Relaxed structures: Ga2SbAs

One point defect at a time was put into Ga2SbAs: Ga vacancy (next to 2 As and 2 Sb); Ga vacancy (next to 4 As); Sb-on-As antisite (site 1 of 2). The perfect cell has 24 atoms. Its lattice was held, and the atoms relaxed.

Ga2SbAs (P-4m2), relaxed in LDA (VASP):
{"group": "P-4m2", "cell": {"a": 4.133, "c": 17.457}, "sites": [["As", "1b", 0.5, 0.5, 0], ["As", "2e", 0, 0, 0.1546], ["Ga", "2g", 0, 0.5, 0.232], ["Ga", "2g", 0, 0.5, 0.5893], ["Ga", "2g", 0, 0.5, 0.9228], ["Sb", "1d", 0, 0, 0.5], ["Sb", "2f", 0.5, 0.5, 0.3215]]}

A neutral Ga vacancy (next to 2 As and 2 Sb) in Ga2SbAs (P-4m2), 24-atom cell, relaxed in LDA (VASP):
23
Lattice="-4.1331 0 -4.1331 -4.1331 0 4.1331 4.1331 17.4566 0" pbc="T T T"
As -4.133 1.428 -2.28
Ga -2.067 2.836 -2.067
As -4.133 7.004 -2.075
Ga -2.067 8.38 -2.067
Ga -2.067 14.812 -2.067
Sb 0 13.2 -1.974
Ga -4.133 0.716 0
As -6.202 4.238 0
As -2.064 4.238 0
Ga -4.133 5.614 0
Ga 0 5.603 0
Sb -2.113 10.001 0
Sb 2.113 10.001 0
Ga 0 11.486 0
Ga -4.133 11.676 0
Sb -2.599 16.416 0
Sb 2.599 16.416 0
Sb 0 13.2 1.974
Ga -2.067 2.836 2.067
As -4.133 7.004 2.075
Ga -2.067 8.38 2.067
Ga -2.067 14.812 2.067
As -4.133 1.428 2.28

A neutral Ga vacancy (next to 4 As) in Ga2SbAs (P-4m2), 24-atom cell, relaxed in LDA (VASP):
23
Lattice="-4.1331 0 -4.1331 -4.1331 0 4.1331 4.1331 17.4566 0" pbc="T T T"
As -4.133 6.851 -2.185
Ga -2.067 3.214 -2.067
Ga -2.067 8.191 -2.067
Ga -2.067 14.663 -2.067
As -4.133 1.785 -2.047
Sb 0 13.047 -2.045
Ga -4.133 0.406 0
Ga 0 0.447 0
As -6.291 4.571 0
As -1.975 4.571 0
Ga -4.133 5.728 0
Sb -2.1 9.851 0
Sb 2.1 9.851 0
Ga 0 11.406 0
Ga -4.133 11.475 0
Sb -2.079 16.25 0
Sb 2.079 16.25 0
As -4.133 1.785 2.047
Sb 0 13.047 2.045
Ga -2.067 3.214 2.067
Ga -2.067 8.191 2.067
Ga -2.067 14.663 2.067
As -4.133 6.851 2.185

A neutral Sb-on-As antisite (site 1 of 2) in Ga2SbAs (P-4m2), 24-atom cell, relaxed in LDA (VASP):
24
Lattice="-4.1331 0 -4.1331 -4.1331 0 4.1331 4.1331 17.4566 0" pbc="T T T"
Ga -4.133 0.232 -4.024
As -4.133 1.683 -2.067
Ga -2.142 3.099 -2.067
As -4.133 7.064 -2.067
Ga -2.087 8.43 -2.067
Sb 0 13.107 -2.067
Ga -2.113 14.602 -2.067
Ga -4.133 0.232 -0.109
As -6.2 4.433 0
As -2.067 4.433 0
Ga -4.133 5.763 0.029
Ga 0 5.763 -0.029
Sb -2.067 9.976 0
Sb 2.067 9.976 0
Ga -4.133 11.516 0.032
Ga 0 11.516 -0.032
Sb -2.067 16.144 0
Sb 2.067 16.144 0
Sb -4.133 1.644 2.067
Ga -1.991 3.099 2.067
As -4.133 7.125 2.067
Ga -2.046 8.43 2.067
Sb 0 13.012 2.067
Ga -2.02 14.602 2.067
